Relaxed structures: GaAlNAs

One point defect at a time was put into GaAlNAs: Al vacancy; Al-on-Ga antisite; As vacancy. The perfect cell has 36 atoms. Its lattice was held, and the atoms relaxed.

A neutral Al vacancy in GaAlNAs (P3m1), 36-atom cell, relaxed in PBE (VASP) (doubtful: the result may have an error that comes from the set-up or the analysis):
{"group": "R3m", "cell": {"a": 10.676, "c": 18.145}, "sites": [["Al", "3a", 0, 0, 0.4268], ["Al", "3a", 0, 0, 0.7632], ["Al", "18c", 0.0005, 0.3241, 0.7608], ["As", "3a", 0, 0, 0.2159], ["As", "3a", 0, 0, 0.5659], ["As", "3a", 0, 0, 0.9053], ["As", "18c", 0.0023, 0.3334, 0.8984], ["Ga", "9b", 0.2087, 0.1044, 0.2961], ["Ga", "9b", 0.2197, 0.4394, 0.6356], ["Ga", "9b", 0.2217, 0.4434, 0.2967], ["N", "9b", 0.1934, 0.3869, 0.7353], ["N", "9b", 0.2193, 0.1096, 0.4048], ["N", "9b", 0.2221, 0.4441, 0.4058]]}

A neutral Al-on-Ga antisite in GaAlNAs (P3m1), 36-atom cell, relaxed in PBE (VASP):
{"group": "R3m", "cell": {"a": 10.676, "c": 18.145}, "sites": [["Al", "3a", 0, 0, 0.1882], ["Al", "9b", 0.1093, 0.5547, 0.9836], ["Al", "9b", 0.1111, 0.5555, 0.3169], ["Al", "9b", 0.1111, 0.2222, 0.9836], ["As", "9b", 0.1089, 0.2178, 0.1216], ["As", "9b", 0.111, 0.5555, 0.1216], ["As", "9b", 0.111, 0.2221, 0.7882], ["Ga", "3a", 0, 0, 0.5174], ["Ga", "3a", 0, 0, 0.8508], ["Ga", "18c", 0.0006, 0.3345, 0.8505], ["N", "3a", 0, 0, 0.2924], ["N", "3a", 0, 0, 0.6272], ["N", "3a", 0, 0, 0.9605], ["N", "18c", 0.0001, 0.3331, 0.6273]]}

A neutral As vacancy in GaAlNAs (P3m1), 36-atom cell, relaxed in PBE (VASP):
{"group": "R3m", "cell": {"a": 10.676, "c": 18.145}, "sites": [["Al", "3a", 0, 0, 0.0996], ["Al", "3a", 0, 0, 0.4288], ["Al", "3a", 0, 0, 0.7389], ["Al", "18c", 0.0049, 0.3357, 0.7619], ["As", "3a", 0, 0, 0.2361], ["As", "3a", 0, 0, 0.5677], ["As", "18c", 0.0148, 0.3459, 0.5675], ["Ga", "9b", 0.1757, 0.0879, 0.9624], ["Ga", "9b", 0.2197, 0.4394, 0.2922], ["Ga", "9b", 0.2217, 0.4433, 0.9627], ["N", "9b", 0.2184, 0.1092, 0.7372], ["N", "9b", 0.2185, 0.1093, 0.0732], ["N", "9b", 0.2209, 0.4418, 0.0734]]}
